Computed properties of Nb3Cr2N5 (R-3m)

Nb3Cr2N5 was derived from Nb3V2N5 (R-3m; itself made from NbN by substitution) by replacing V by Cr.

PBEsol: plane-wave DFT (VASP), gave the structure
MACE-MPA-0: machine-learned potential, relaxed for itself

Computing times, on virtual CPUs of a shared server
Method | k-points | One run
PBEsol (VASP) | 12×12×12 | 7.3 min on 16 CPUs
MACE-MPA-0 | n/a | under 1 s on 1 CPU
One run is the wall time to compute the 10-atom cell from scratch, at fixed geometry with those k-points, plus any analysis of its bands, orbitals and charges, which differs between methods.

A machine-learned potential finds that this structure, once disturbed, distorts and gains at least 35 meV per atom. The density of states is a broadened average over interpolated bands, and can be 20% or more from the value at the Fermi level itself. The spins were started parallel, and another order may lie lower.

Property | PBEsol | MACE-MPA-0
Formation energy (eV/atom) | −0.941 | −0.748
Spin moment per atom (μB) | 0.37 | n/a
Volume per atom (Å³) | 9.65 | 9.91
Bulk modulus (GPa) | n/a | 286
Density of states at E_F (states/eV per atom) | 0.46 | n/a

It has no band gap in PBEsol, and the states at the Fermi level are mainly Nb d and Cr d.

At 0 K, MACE-MPA-0 finds it unstable, with imaginary vibration in a supercell of 40 atoms (down to 116i cm⁻¹).

data_Nb3Cr2N5
_symmetry_space_group_name_H-M 'R-3m'
_symmetry_Int_Tables_number 166
_cell_length_a 3.052
_cell_length_b 3.052
_cell_length_c 35.878
_cell_angle_alpha 90
_cell_angle_beta 90
_cell_angle_gamma 120
loop_
_atom_site_label
_atom_site_fract_x
_atom_site_fract_y
_atom_site_fract_z
N1 0 0 0.2022
N2 0 0 0.4046
N3 0 0 0
Cr1 0 0 0.1023
Nb1 0 0 0.2984
Nb2 0 0 0.5